Computed properties of V4Nb2N3 (C2/m)

This crystal was derived from Ta4Nb2N3 (C2/m; itself made from Ta2N by substitution) by replacing Ta by V.

Method
Structure relaxed by PBE in the program VASP. Relaxed separately: the machine-learned potential MACE-MPA-0.

Computing times, on virtual CPUs of a shared server
Method | k-points | One run
PBE (VASP) | 8×8×7 | 4.3 min on 2 CPUs
MACE-MPA-0 | n/a | under 1 s on 1 CPU
One run is the wall time to compute the 9-atom cell from scratch, at fixed geometry with those k-points, plus any analysis of its bands, orbitals and charges, which differs between methods.

The density of states is a broadened average over interpolated bands, and can be 20% or more from the value at the Fermi level itself.

Structure
The crystal is monoclinic (C2/m). Its primitive cell in JSON:
{"lattice_angstrom": [[2.5349, -4.3583, 0.0603], [2.5349, 4.3583, 0.0603], [0.1123, 0.0, 4.7138]], "species": ["N", "N", "N", "Nb", "Nb", "V", "V", "V", "V"], "fractional": [[0.6734, 0.3266, 0.5], [0.3266, 0.6734, 0.5], [0.0, 0.0, 0.0], [0.6683, 0.6683, 0.7532], [0.3317, 0.3317, 0.2468], [0.9932, 0.3324, 0.7507], [0.3324, 0.9932, 0.7507], [0.0068, 0.6676, 0.2493], [0.6676, 0.0068, 0.2493]]}

Properties
Property | Method and value
Formation energy (eV/atom) | PBE gives −0.931, MACE-MPA-0 gives −0.868
Volume per atom (Å³) | PBE gives 11.57, MACE-MPA-0 gives 11.67
Bulk modulus (GPa) | MACE-MPA-0 gives 264
Density of states at E_F (states/eV per atom) | PBE gives 0.57

It has no band gap in PBE, and the states at the Fermi level are mainly V d.

Stability
At 0 K, MACE-MPA-0 finds no imaginary vibration in a supercell of 72 atoms.